CaHgSn2 (P4/mmm)

This crystal was modelled from CaZnSn2 (P4/mmm; itself made from CaSn3 by substitution) by replacing Zn by Hg.

VASP relaxed the cell in PBE, with PBE PAW potentials (Ca_sv, Sn_d, Hg), a 450 eV cutoff, Gaussian smearing of 0.1 eV. A copy was also relaxed with the machine-learned potential PET-OMat-S.

Computing times, on virtual CPUs of a shared server
Method | k-points | One run
PBE (VASP) | 8×8×8 | 1.7 min on 1 CPU
LAK (VASP) | 8×8×8 | 6.3 min on 2 CPUs
PET-OMat-S | n/a | under 1 s on 1 CPU
One run is the wall time to compute the 4-atom cell from scratch, at fixed geometry with those k-points, plus any analysis of its bands, orbitals and charges, which differs between methods.

The density of states is a broadened average over interpolated bands, and can be 20% or more from the value at the Fermi level itself. The Fermi velocity is from interpolated bands, which at times puts it 10 to 20% too low.

Formation energy (eV/atom): PBE gives −0.367, PET-OMat-S gives −0.388
Volume per atom (Å³): PBE gives 26.47, PET-OMat-S gives 26.42
Bulk modulus (GPa): PET-OMat-S gives 41
Density of states at E_F (states/eV per atom): PBE gives 0.52
Mean Fermi velocity (10⁵ m/s): PBE gives 6.6

It has no band gap in PBE. With 10×10×10 k-points in place of 8×8×8, PBE gives a mean Fermi velocity of 7.2 × 10⁵ m/s. Local-orbital optB88-vdW in the program SIESTA disagrees on the formation energy, giving −0.554 eV/atom.

At 0 K, PET-OMat-S finds a vibration that is very soft or unstable.

The crystal is tetragonal (P4/mmm). Its primitive cell in POSCAR format:
CaHgSn2
1.0
4.7117 0 0
0 4.7117 0
0 0 4.7696
Ca Hg Sn
1 1 2
Direct
0 0 0
0.5 0.5 0
0.5 0 0.5
0 0.5 0.5